Relaxed structures: ZnMoO4

The amount of Ge in ZnMoO4 was varied, by putting it in place of one O atom (2-fold site) in cells of 24 and 12 atoms. In each cell the atoms and the lattice relaxed.

Ge substituting for O (2-fold site) in ZnMoO4 (P2/c), 6.25% Ge, spin-polarized, relaxed in HSE06:
24
Lattice="-5.1803 -0.5254 -5.4663 4.7105 0.764 -4.9904 -5.7376 -6.5155 -0.0897" pbc="T T T"
Ge -5.414 -5.3 -10.176
O -6.805 -5.787 -9.077
Mo -3.356 -3.797 -9.078
Zn -0.811 -1.105 -8.284
O -2.276 -2.334 -8.071
O -4.224 -3.691 -7.345
O 0.538 -0.472 -6.916
Zn -5.419 -5.092 -6.571
O -4.245 -0.687 -6.554
Mo -3.08 -2.271 -6.245
O -7.132 -4.425 -5.991
O -1.665 -3.827 -5.668
O -1.899 -1.219 -5.595
O -4.183 -5.129 -4.934
O -4.225 -2.453 -4.671
O 0.868 -1.885 -4.667
Mo -3.101 -4.001 -4.261
Zn -0.786 -1.209 -3.962
O -6.718 -5.868 -3.632
O -1.932 -2.567 -3.084
Zn -5.383 -5.208 -2.46
O -3.963 -3.923 -2.51
Mo -2.77 -2.37 -1.397
O -1.688 -1.227 -0.871

Ge substituting for O (2-fold site) in ZnMoO4 (P2/c), 6.25% Ge, spin-polarized, relaxed in PBEsol:
24
Lattice="-5.1425 -0.4882 -5.4159 4.7085 0.728 -4.9766 -5.6774 -6.4352 -0.0698" pbc="T T T"
Ge -5.308 -5.226 -10.087
O -6.716 -5.711 -8.977
Mo -3.272 -3.782 -9.024
Zn -0.771 -1.11 -8.237
O -2.223 -2.333 -8.037
O -4.175 -3.648 -7.311
O 0.553 -0.454 -6.892
Zn -5.353 -5.022 -6.501
O -4.224 -0.666 -6.516
Mo -3.038 -2.231 -6.192
O -7.034 -4.332 -5.89
O -1.62 -3.779 -5.635
O -1.841 -1.113 -5.585
O -4.181 -5.113 -4.854
O -4.191 -2.412 -4.629
O 0.907 -1.884 -4.632
Mo -3.043 -3.969 -4.217
Zn -0.752 -1.223 -3.97
O -6.669 -5.815 -3.574
O -1.885 -2.543 -3.073
Zn -5.319 -5.148 -2.419
O -3.923 -3.855 -2.448
Mo -2.747 -2.323 -1.381
O -1.655 -1.139 -0.881

Ge substituting for O (2-fold site) in ZnMoO4 (P2/c), 6.25% Ge, spin-polarized, relaxed in r2SCAN:
24
Lattice="-5.1645 -0.5077 -5.4483 4.7069 0.7308 -4.9834 -5.6988 -6.4671 -0.093" pbc="T T T"
Ge -5.38 -5.274 -10.145
Mo -3.339 -3.813 -9.068
O -6.771 -5.765 -9.034
Zn -0.781 -1.127 -8.253
O -2.238 -2.351 -8.068
O -4.21 -3.674 -7.328
O 0.567 -0.465 -6.925
Zn -5.393 -5.067 -6.556
O -4.227 -0.668 -6.545
Mo -3.061 -2.245 -6.24
O -7.082 -4.383 -5.967
O -1.63 -3.825 -5.655
O -1.844 -1.18 -5.612
O -4.204 -5.136 -4.908
O -4.21 -2.425 -4.657
O 0.897 -1.874 -4.659
Mo -3.09 -4.002 -4.245
Zn -0.76 -1.218 -3.979
O -6.701 -5.851 -3.609
O -1.891 -2.558 -3.088
Zn -5.375 -5.161 -2.451
O -3.956 -3.885 -2.489
Mo -2.726 -2.327 -1.395
O -1.635 -1.163 -0.87

Ge substituting for O (2-fold site) in ZnMoO4 (P2/c), 6.25% Ge, spin-polarized, relaxed in r2SCAN+D3(BJ):
24
Lattice="-5.1453 -0.5033 -5.4176 4.6981 0.7208 -4.9632 -5.677 -6.4369 -0.0907" pbc="T T T"
Ge -5.353 -5.258 -10.095
O -6.742 -5.743 -8.979
Mo -3.327 -3.811 -9.029
Zn -0.77 -1.13 -8.207
O -2.221 -2.353 -8.037
O -4.199 -3.654 -7.291
O 0.585 -0.459 -6.901
Zn -5.373 -5.045 -6.523
O -4.209 -0.664 -6.519
Mo -3.043 -2.237 -6.213
O -7.054 -4.367 -5.93
O -1.62 -3.812 -5.63
O -1.822 -1.165 -5.601
O -4.198 -5.125 -4.866
O -4.191 -2.408 -4.632
O 0.904 -1.863 -4.641
Mo -3.077 -3.988 -4.22
Zn -0.75 -1.218 -3.963
O -6.69 -5.834 -3.579
O -1.871 -2.552 -3.073
O -3.94 -3.86 -2.465
Zn -5.355 -5.133 -2.446
Mo -2.706 -2.307 -1.383
O -1.612 -1.148 -0.854

Ge substituting for O (2-fold site) in ZnMoO4 (P2/c), 12.5% Ge, spin-polarized, relaxed in HSE06 (doubtful: two programs disagree under PBEsol):
12
Lattice="-4.8401 -0.2165 -0.176 -0.1717 -0.7465 -5.1738 -0.2555 -6.4439 -0.8786" pbc="T T T"
O -3.777 -3.553 -5.432
Zn -0.313 -2.013 -4.81
Ge -4.387 -6.58 -4.687
Mo -2.617 -4.694 -4.235
O -1.003 -5.668 -3.599
O -1.565 -2.88 -3.452
O -3.553 -4.348 -2.643
O -3.774 -1.505 -2.588
Mo -2.457 -2.549 -1.871
Zn -0.279 -5.113 -1.833
O -1.49 -1.331 -1.12
O -1.548 -3.991 -0.924

Ge substituting for O (2-fold site) in ZnMoO4 (P2/c), 12.5% Ge, spin-polarized, relaxed in PBEsol (doubtful: two programs disagree under PBEsol):
12
Lattice="-4.7847 -0.1799 -0.204 -0.1957 -0.7085 -5.1753 -0.2145 -6.3471 -0.8482" pbc="T T T"
O -3.77 -3.439 -5.396
Zn -0.35 -1.889 -4.82
Ge -4.269 -6.405 -4.711
Mo -2.517 -4.513 -4.253
O -0.984 -5.554 -3.594
O -1.535 -2.81 -3.494
O -3.491 -4.285 -2.632
O -3.769 -1.42 -2.615
Mo -2.48 -2.504 -1.868
Zn -0.253 -5.137 -1.779
O -1.456 -1.297 -1.107
O -1.511 -3.98 -0.892

Ge substituting for O (2-fold site) in ZnMoO4 (P2/c), 12.5% Ge, spin-polarized, relaxed in r2SCAN (doubtful: two programs disagree under PBEsol):
12
Lattice="-4.8106 -0.2021 -0.1955 -0.1901 -0.7173 -5.1879 -0.2423 -6.3726 -0.8562" pbc="T T T"
O -3.786 -3.485 -5.434
Zn -0.342 -1.944 -4.831
Ge -4.343 -6.498 -4.718
Mo -2.597 -4.619 -4.252
O -0.991 -5.595 -3.607
O -1.548 -2.814 -3.47
O -3.533 -4.311 -2.638
O -3.783 -1.454 -2.597
Mo -2.45 -2.503 -1.869
Zn -0.274 -5.121 -1.812
O -1.494 -1.257 -1.093
O -1.506 -3.948 -0.924

Ge substituting for O (2-fold site) in ZnMoO4 (P2/c), 12.5% Ge, spin-polarized, relaxed in r2SCAN+D3(BJ):
12
Lattice="-4.7892 -0.2009 -0.1934 -0.1878 -0.7114 -5.1685 -0.2411 -6.3356 -0.8509" pbc="T T T"
O -3.777 -3.469 -5.41
Zn -0.341 -1.924 -4.823
Ge -4.308 -6.46 -4.701
Mo -2.579 -4.589 -4.232
O -0.975 -5.56 -3.593
O -1.534 -2.784 -3.46
O -3.51 -4.296 -2.615
O -3.792 -1.466 -2.596
Mo -2.44 -2.488 -1.862
Zn -0.265 -5.117 -1.789
O -1.514 -1.219 -1.084
O -1.483 -3.914 -0.918
